Relaxed structures: TaNbRu2

Films of TaNbRu2 with (110) faces were cut to different thicknesses. Each has the bulk's composition, and bare surfaces. The in-plane lattice was held at the bulk's, and all atoms relaxed.

TaNbRu2 (P4/mmm), relaxed in r2SCAN (VASP):
{"group": "P4/mmm", "cell": {"a": 3.048, "c": 6.839}, "sites": [["Nb", "1a", 0, 0, 0], ["Ru", "2h", 0.5, 0.5, 0.2696], ["Ta", "1b", 0, 0, 0.5]]}

The (110) surface of TaNbRu2 (P4/mmm), 4.3 Å film, relaxed in r2SCAN (VASP):
8
Lattice="6.8384 0 0 0 4.3113 0 0 0 15.1416" pbc="T T F"
Nb 0 2.156 6.482
Ta 3.419 2.156 6.492
Ru 1.736 0 6.659
Ru 5.102 0 6.659
Ru 1.736 2.156 8.482
Ru 5.102 2.156 8.482
Ta 3.419 0 8.649
Nb 0 0 8.659

The (110) surface of TaNbRu2 (P4/mmm), 6.4 Å film, relaxed in r2SCAN (VASP):
12
Lattice="6.8384 0 0 0 4.3113 0 0 0 17.2832" pbc="T T F"
Ta 3.419 2.156 6.407
Ru 1.814 0 6.588
Ru 5.025 0 6.588
Nb 0 2.156 6.707
Nb 0 0 8.642
Ta 3.419 0 8.642
Ru 1.913 2.156 8.642
Ru 4.925 2.156 8.642
Nb 0 2.156 10.576
Ru 1.814 0 10.695
Ru 5.025 0 10.695
Ta 3.419 2.156 10.876

The (110) surface of TaNbRu2 (P4/mmm), 8.6 Å film, relaxed in r2SCAN (VASP):
16
Lattice="6.8384 0 0 0 4.3113 0 0 0 19.4248" pbc="T T F"
Ta 3.419 2.156 6.362
Ru 1.795 0 6.583
Ru 5.043 0 6.583
Nb 0 2.156 6.755
Ta 3.419 0 8.566
Ru 1.907 2.156 8.627
Ru 4.931 2.156 8.627
Nb 0 0 8.764
Nb 0 2.156 10.661
Ru 1.907 0 10.798
Ru 4.931 0 10.798
Ta 3.419 2.156 10.859
Nb 0 0 12.669
Ru 1.795 2.156 12.842
Ru 5.043 2.156 12.842
Ta 3.419 0 13.063

The (110) surface of TaNbRu2 (P4/mmm), 10.7 Å film, relaxed in r2SCAN (VASP):
20
Lattice="6.8384 0 0 0 4.3113 0 0 0 21.5663" pbc="T T F"
Ta 3.419 2.156 6.347
Ru 1.778 0 6.596
Ru 5.061 0 6.596
Nb 0 2.156 6.694
Ta 3.419 0 8.543
Ru 1.885 2.156 8.614
Ru 4.953 2.156 8.614
Nb 0 0 8.792
Ru 1.894 0 10.783
Ru 4.945 0 10.783
Nb 0 2.156 10.783
Ta 3.419 2.156 10.783
Nb 0 0 12.774
Ta 3.419 0 13.023
Ru 1.885 2.156 12.952
Ru 4.953 2.156 12.952
Nb 0 2.156 14.872
Ru 1.778 0 14.97
Ru 5.061 0 14.97
Ta 3.419 2.156 15.219

The (110) surface of TaNbRu2 (P4/mmm), 10.7 Å film, relaxed in PBEsol (Quantum ESPRESSO):
20
Lattice="6.7832 0 0 0 4.2809 0 0 0 21.5663" pbc="T T F"
Ta 3.392 2.14 6.378
Ru 1.761 0 6.622
Ru 5.022 0 6.622
Nb 0 2.14 6.71
Ta 3.392 0 8.559
Ru 1.862 2.14 8.63
Ru 4.921 2.14 8.63
Nb 0 0 8.787
Ru 1.868 0 10.783
Ru 4.915 0 10.783
Nb 0 2.14 10.783
Ta 3.392 2.14 10.783
Nb 0 0 12.779
Ru 1.862 2.14 12.937
Ru 4.921 2.14 12.937
Ta 3.392 0 13.007
Ru 1.761 0 14.944
Ru 5.022 0 14.944
Nb 0 2.14 14.857
Ta 3.392 2.14 15.188
